Computed properties of B2Al6N4Sb3As (Cm)

B2Al6N4Sb3As was built from GaAl3N2Sb2 (Cmm2; itself made from GaAl3N4 by substitution) by replacing 25% of the Sb by As in an ordered pattern, then replacing Ga by B.

Method
We optimised the atoms and lattice with plane-wave PBEsol in VASP, keeping the symmetry. We then ran the hybrid HSE06 (VASP) on the result.

Computing times, on virtual CPUs of a shared Intel Xeon server
Method | k-points | One run
PBEsol (VASP) | 5×5×5 | 3.1 min on 2 CPUs
r2SCAN (VASP) | 5×5×5 | 5.9 min on 4 CPUs
HSE06 (VASP) | 6×6×6 | 79 min on 16 CPUs
One run is the wall time to compute the 16-atom cell from scratch, at fixed geometry with those k-points, plus any analysis of its bands, orbitals and charges, which differs between methods. HSE06 (VASP) takes its exact exchange from every second k-point along each axis.

A machine-learned potential finds that this structure, once disturbed, distorts and gains at least 205 meV per atom. HSE06 tends to make a metal's bands too wide and its moments too large, so a GGA is often nearer to measurement. The density of states is a broadened average over interpolated bands, and can be 20% or more from the value at the Fermi level itself.

Properties
Property | PBEsol | HSE06
Formation energy (eV/atom) | −0.035 | n/a
Volume per atom (Å³) | 17.12 | n/a
Density of states within 0.4 eV of E_F (states/eV per atom) | 0.20 | 0.12

It has no band gap in PBEsol. It has none in HSE06 either. The machine-learned potential SevenNet-0 has no result, as it relaxes the crystal to another structure.

Structure
The crystal is monoclinic, Cm (No. 8), with a = 12.278 Å, b = 8.271 Å, c = 6.259 Å, β = 120.4°. Its sites are N 4b (0.1282, 0.196, 0.621), 4b (0.1257, 0.301, 0.138); Al 4b (0.2167, 0.258, 0.472), 4b (0.1910, 0.234, 0.949), 2a (0.5579, 0, 0.140), 2a (0.0698, 0, 0.473); B 2a (0.0492, 0, 0.103), 2a (0.5341, 0, 0.466); As 2a (0.3430, 0, 0.113); Sb 2a (0.8978, 0, 0.688), 2a (0.3884, 0, 0.588), 2a (0.8364, 0, 0.066).